Orthorhombic Sr3Cd2Sn2 from first principles

This crystal was built from Sr3Zn2Sn2 (Immm) by replacing Zn by Cd.

How was it computed?
We optimised the atoms and lattice with plane-wave PBEsol in VASP, keeping the symmetry. We then ran r2SCAN (VASP) on the result. For comparison we relaxed it with the machine-learned potential PET-MAD-S 1.6.

Computing times, on virtual CPUs of a shared Intel Xeon server
Method | k-points | One run
PBEsol (VASP) | 9×9×9 | 3 min on 6 CPUs
r2SCAN (VASP) | 9×9×9 | 5.3 min on 12 CPUs
PET-MAD-S 1.6 | n/a | under 1 s on 1 CPU
One run is the wall time to compute the 7-atom cell from scratch, at fixed geometry with those k-points, plus any analysis of its bands, orbitals and charges, which differs between methods.

The density of states is a broadened average over interpolated bands, and can be 20% or more from the value at the Fermi level itself.

Where are the atoms?
The crystal is orthorhombic, Immm (No. 71), with a = 4.521 Å, b = 4.795 Å, c = 20.648 Å. Its sites are Cd 4i (0, 0, 0.4341); Sr 2a (0, 0, 0), 4j (0, 1/2, 0.1878); Sn 4j (1/2, 0, 0.1428).

What does the calculation predict?
Property | PBEsol | PET-MAD-S 1.6 | r2SCAN
Formation energy (eV/atom) | −0.531 | −0.614 | n/a
Volume per atom (Å³) | 31.97 | 33.14 | n/a
Bulk modulus (GPa) | n/a | 33 | n/a
Density of states at E_F (states/eV per atom) | 0.53 | n/a | 0.45

It has no band gap in PBEsol, and the states at the Fermi level are mainly Sn p and Sr d.

What is known of its stability?
At 0 K, PET-MAD-S 1.6 finds no imaginary vibration in a supercell of 28 atoms.